Relaxed structures: SnGeSTe

Films of SnGeSTe with (010) faces were cut to different thicknesses. Each has the bulk's composition, and bare surfaces. Indices refer to the conventional cell of the ordered crystal (Cm). The in-plane lattice was held at the bulk's, and all atoms relaxed.

The (010) surface of SnGeSTe (Cm), 4.2 Å film, relaxed in PBE (GPAW):
8
Lattice="7.184 0.0073 0 -2.3439 7.2006 0 0 0 15.0922" pbc="T T F"
Te 1.239 1.648 6.494
Sn 1.276 7.072 6.504
Ge 5.776 3.675 6.793
S 3.806 5.171 7.061
S 4.978 1.571 8.031
Ge 6.948 0.074 8.299
Sn 2.448 3.472 8.588
Te 0.067 5.248 8.598

The (010) surface of SnGeSTe (Cm), 6.3 Å film, relaxed in PBE (GPAW):
12
Lattice="7.184 0.0073 0 -2.3439 7.2006 0 0 0 17.1844" pbc="T T F"
Te 1.203 1.451 6.441
Sn 3.673 0.159 6.597
Ge 5.603 3.666 6.766
S 3.833 4.985 6.755
S 4.869 1.828 8.592
Sn 2.492 3.431 8.592
Te 0.059 5.382 8.592
Ge -2.252 7.126 8.592
Ge 5.603 3.666 10.418
S 3.833 4.985 10.429
Sn 3.673 0.159 10.588
Te 1.203 1.451 10.743

The (010) surface of SnGeSTe (Cm), 8.4 Å film, relaxed in PBE (GPAW):
16
Lattice="7.184 0.0073 0 -2.3439 7.2006 0 0 0 19.2766" pbc="T T F"
Te 1.229 1.629 6.348
Sn 1.315 7.143 6.456
Ge 5.671 3.636 6.655
S 3.825 5.193 6.82
S 4.961 1.598 8.083
Ge 7.033 0.068 8.18
Sn 2.492 3.476 8.413
Te 0.012 5.189 8.442
Te 1.184 1.588 10.835
Sn 1.32 7.076 10.863
Ge 5.861 3.668 11.096
S 3.789 5.199 11.194
S 4.997 1.593 12.457
Ge 6.843 0.036 12.622
Sn 2.487 3.543 12.821
Te 0.057 5.229 12.928
